TiSi4C5 (Cm)

This crystal was modelled from GeSi4C5 (Cm; itself made from C by substitution) by replacing Ge by Ti.

The geometry is from PBEsol (our DFT code, 420 eV cutoff) under symmetry constraints. Single-point runs followed with the hybrid HISS+SOC (our DFT code). Values from the hybrid HSE06 (our DFT code) follow a separate relaxation.

Computing times, on virtual CPUs of a shared AMD EPYC server
Method | k-points | One run
PBEsol (our DFT code) | 10×10×10 | 2.1 min on 1 CPU
r2SCAN (VASP) | 10×10×10 | not given
HISS+SOC (our DFT code) | 10×10×10 | 8.6 min on 16 CPUs
HSE06 (our DFT code) | 10×10×10 | 1.9 min on 12 CPUs
One run is the wall time to compute the 10-atom cell from scratch, at fixed geometry with those k-points, plus any analysis of its bands, orbitals and charges, which differs between methods.

A machine-learned potential finds that this structure, once disturbed, distorts and gains at least 133 meV per atom. The formation energy's elemental references include diamond-cubic C. HSE06 tends to make a metal's bands too wide and its moments too large, so a GGA is often nearer to measurement. HISS+SOC tends to make a metal's bands too wide and its moments too large, so a GGA is often nearer to measurement. HISS is a doubly range-separated hybrid on PBE, with exact exchange only at middle range. The density of states is a broadened average over interpolated bands, and can be 20% or more from the value at the Fermi level itself.

Property | Method and value
Formation energy (eV/atom) | PBEsol gives 0.500, HSE06 gives 0.571
Volume per atom (Å³) | PBEsol gives 10.82, HSE06 gives 11.04
Density of states at E_F (states/eV per atom) | PBEsol gives 0.27, HSE06 gives 0.20, HISS+SOC gives 0.20
Highest phonon at Γ (cm⁻¹) | PBEsol gives 1059

It has no band gap in PBEsol. It has none in HISS+SOC or HSE06 either. BEEF-vdW in the program VASP has no result, as its relaxation didn't settle in 14 steps. r2SCAN in our DFT code has no result, as its relaxation didn't settle in 14 steps.

At 0 K, PBEsol finds no imaginary vibration at the zone centre, though the machine-learned potential PET-OMat-S finds it unstable, with imaginary vibration in a supercell of 80 atoms (down to 73i cm⁻¹). In PBEsol it is unstable against its elements.

The crystal is monoclinic (Cm). Its primitive cell in POSCAR format:
TiSi4C5
1.0
0 -2.9292 0
-4.9291 1.4646 -0.1658
-1.5656 1.4646 -7.5452
C Si Ti
5 4 1
Direct
0.1916 0.5487 0.8346
0.7512 0.1093 0.3932
0.5893 0.8262 0.3524
0.0006 0.7071 0.2941
0.8325 0.4331 0.232
0.0119 0.9621 0.0618
0.3763 0.9262 0.8264
0.3565 0.1824 0.5306
0.2448 0.4082 0.0814
0.6453 0.6469 0.6436